Computed properties of SrAl6Zn4 (P-6m2)

SrAl6Zn4 was built from SrMg6Zn4 (P-6m2) by replacing Mg by Al.

Our DFT code relaxed the cell in r2SCAN, with our DFT code's soft PAW datasets, plane waves to 500 eV, Gaussian smearing of 0.1 eV. A copy was also relaxed with the hybrid HSE06 (our DFT code) and PBEsol (our DFT code).

Computing times, on virtual CPUs of a shared AMD EPYC server
Method | k-points | One run
r2SCAN (our DFT code) | 5×5×7 | 34 s on 1 CPU
PBEsol (our DFT code) | 5×5×7 | 19 s on 1 CPU
r2SCAN+rVV10+SOC (our DFT code) | 5×5×7 | 68 s on 1 CPU
OFR2 (VASP) | 5×5×7 | not given
HSE06 (our DFT code) | 5×5×7 | 60 s on 4 CPUs
HISS (our DFT code) | 5×5×7 | 60 s on 4 CPUs
One run is the wall time to compute the 11-atom cell from scratch, at fixed geometry with those k-points, plus any analysis of its bands, orbitals and charges, which differs between methods.

r2SCAN: This metal's shear constants change too much with the k-mesh or smearing to give. HSE06 tends to make a metal's bands too wide and its moments too large, so a GGA is often nearer to measurement. The density of states is a broadened average over interpolated bands, and can be 20% or more from the value at the Fermi level itself.

The crystal is hexagonal (P-6m2). Its primitive cell in extended XYZ format, in Å:
11
Lattice="7.3777 0 0 -3.6888 6.3893 0 0 0 4.1592" pbc="T T T"
Al 2.218 2.979 0
Al 5.159 2.979 0
Al 3.689 0.432 0
Al -1.414 5.076 2.08
Al 1.414 5.076 2.08
Al 0 2.627 2.08
Zn 0 4.26 0
Zn 5.116 1.306 2.08
Zn 2.261 1.306 2.08
Zn 3.689 3.778 2.08
Sr 0 0 0

Property | Method and value
Formation energy (eV/atom) | r2SCAN gives −0.104, HSE06 gives −0.073, PBEsol gives −0.099
Volume per atom (Å³) | r2SCAN gives 17.82, HSE06 gives 18.36, PBEsol gives 17.68
Bulk modulus (GPa) | r2SCAN gives 71, PBEsol gives 70
Density of states within 0.4 eV of E_F (states/eV per atom) | r2SCAN gives 0.34, HSE06 gives 0.31, PBEsol gives 0.37
Highest phonon at Γ (cm⁻¹) | PBEsol gives 310

It has no band gap in r2SCAN. It has none in HSE06 or HISS either. With 6×6×9 k-points in place of 5×5×7, r2SCAN gives a density of states within 0.4 eV of E_F of 0.31 states/eV per atom.

At 0 K, PBEsol finds no imaginary vibration at the zone centre.